Relaxed structures: CaSi2

In CaSi2, every Ca atom was replaced by Y or Ba. Each began in the structure of CaSi2, and the atoms and the lattice relaxed within its symmetry.

CaSi2 (P-3m1), relaxed in PBEsol (VASP):
{"group": "P-3m1", "cell": {"a": 3.869, "c": 4.832}, "sites": [["Ca", "1a", 0, 0, 0], ["Si", "2d", "1/3", "2/3", 0.4137]]}

CaSi2 (P-3m1), relaxed in LDA (Quantum ESPRESSO):
{"group": "P-3m1", "cell": {"a": 3.84, "c": 4.733}, "sites": [["Ca", "1a", 0, 0, 0], ["Si", "2d", "1/3", "2/3", 0.4128]]}

CaSi2 (P-3m1), relaxed in TPSS (VASP):
{"group": "P-3m1", "cell": {"a": 3.887, "c": 4.919}, "sites": [["Ca", "1a", 0, 0, 0], ["Si", "2d", "1/3", "2/3", 0.4145]]}

BaSi2 (P-3m1), relaxed in PBEsol (VASP):
{"group": "P-3m1", "cell": {"a": 4.036, "c": 5.196}, "sites": [["Ba", "1a", 0, 0, 0], ["Si", "2d", "1/3", "2/3", 0.4412]]}

BaSi2 (P-3m1), relaxed in TPSS (VASP):
{"group": "P-3m1", "cell": {"a": 4.057, "c": 5.294}, "sites": [["Ba", "1a", 0, 0, 0], ["Si", "2d", "1/3", "2/3", 0.4404]]}

BaSi2 (P-3m1), held on the lattice of CaSi2, relaxed in PBEsol (VASP):
{"group": "P-3m1", "cell": {"a": 3.869, "c": 4.832}, "sites": [["Ba", "1a", 0, 0, 0], ["Si", "2d", "1/3", "2/3", 0.4512]]}

BaSi2 (P-3m1), held on the lattice of CaSi2, relaxed in LDA (Quantum ESPRESSO):
{"group": "P-3m1", "cell": {"a": 3.84, "c": 4.733}, "sites": [["Ba", "1a", 0, 0, 0], ["Si", "2d", "1/3", "2/3", 0.4564]]}
